Relaxed structures: TaWSe4

In TaWSe4, every Ta atom was replaced by V, Nb, Mo or Re. Each began in the structure of TaWSe4, and the atoms and the lattice relaxed within its symmetry.

VWSe4 (P-6m2), held on the lattice of TaWSe4, spin-polarized, relaxed in PBE+D3(BJ) (VASP):
{"group": "P-6m2", "cell": {"a": 3.353, "c": 12.695}, "sites": [["Se", "2g", 0, 0, 0.3691], ["Se", "2h", "1/3", "2/3", 0.1246], ["V", "1a", 0, 0, 0], ["W", "1d", "1/3", "2/3", 0.5]]}
